Relaxed structures: Sr2Mo2CP2

Biaxial strain was applied to Sr2Mo2CP2 in the (100) plane. Positive strain is tensile. Indices refer to the conventional cell of the ordered crystal (C2/m). The atoms and the rest of the lattice relaxed, so that the only stress is the imposed one.

Sr2Mo2CP2 (C2/m), -1% biaxial strain in the (100) plane, relaxed in r2SCAN (VASP):
{"group": "C2/m", "cell": {"a": 11.591, "b": 3.87, "c": 7.238, "beta": 120.83}, "sites": [["C", "2a", 0, 0, 0], ["Mo", "4i", 0.1879, 0, 0.0679], ["P", "4i", 0.1827, 0, 0.729], ["Sr", "4i", 0.0629, 0.5, 0.3198]]}

Sr2Mo2CP2 (C2/m), -1% biaxial strain in the (100) plane, relaxed in PBEsol (VASP):
{"group": "C2/m", "cell": {"a": 11.467, "b": 3.827, "c": 7.175, "beta": 120.91}, "sites": [["C", "2a", 0, 0, 0], ["Mo", "4i", 0.1896, 0, 0.0707], ["P", "4i", 0.1781, 0, 0.7244], ["Sr", "4i", 0.0631, 0.5, 0.3184]]}

Sr2Mo2CP2 (C2/m), +1% biaxial strain in the (100) plane, relaxed in r2SCAN (VASP):
{"group": "C2/m", "cell": {"a": 11.553, "b": 3.949, "c": 7.384, "beta": 122.11}, "sites": [["C", "2a", 0, 0, 0], ["Mo", "4i", 0.1894, 0, 0.0688], ["P", "4i", 0.1823, 0, 0.7348], ["Sr", "4i", 0.0644, 0.5, 0.3189]]}

Sr2Mo2CP2 (C2/m), +1% biaxial strain in the (100) plane, relaxed in PBEsol (VASP):
{"group": "C2/m", "cell": {"a": 11.427, "b": 3.905, "c": 7.32, "beta": 122.3}, "sites": [["C", "2a", 0, 0, 0], ["Mo", "4i", 0.1913, 0, 0.0709], ["P", "4i", 0.1771, 0, 0.729], ["Sr", "4i", 0.0649, 0.5, 0.3177]]}

Sr2Mo2CP2 (C2/m), +2% biaxial strain in the (100) plane, relaxed in r2SCAN (VASP):
{"group": "C2/m", "cell": {"a": 11.542, "b": 3.988, "c": 7.458, "beta": 122.75}, "sites": [["C", "2a", 0, 0, 0], ["Mo", "4i", 0.1901, 0, 0.0695], ["P", "4i", 0.1826, 0, 0.7381], ["Sr", "4i", 0.0648, 0.5, 0.3181]]}

Sr2Mo2CP2 (C2/m), +2% biaxial strain in the (100) plane, relaxed in PBEsol (VASP):
{"group": "C2/m", "cell": {"a": 11.417, "b": 3.943, "c": 7.393, "beta": 122.98}, "sites": [["C", "2a", 0, 0, 0], ["Mo", "4i", 0.192, 0, 0.0712], ["P", "4i", 0.1771, 0, 0.7318], ["Sr", "4i", 0.0656, 0.5, 0.3172]]}

Sr2Mo2CP2 (C2/m), +2% biaxial strain in the (100) plane, other dimensions held, relaxed in r2SCAN (VASP):
{"group": "C2/m", "cell": {"a": 11.634, "b": 3.988, "c": 7.458, "beta": 121.99}, "sites": [["C", "2a", 0, 0, 0], ["Mo", "4i", 0.1886, 0, 0.0682], ["P", "4i", 0.1853, 0, 0.7401], ["Sr", "4i", 0.0637, 0.5, 0.3171]]}

Sr2Mo2CP2 (C2/m), +2% biaxial strain in the (100) plane, other dimensions held, relaxed in PBEsol (VASP):
{"group": "C2/m", "cell": {"a": 11.508, "b": 3.943, "c": 7.393, "beta": 122.13}, "sites": [["C", "2a", 0, 0, 0], ["Mo", "4i", 0.1903, 0, 0.07], ["P", "4i", 0.1804, 0, 0.7345], ["Sr", "4i", 0.0641, 0.5, 0.3162]]}
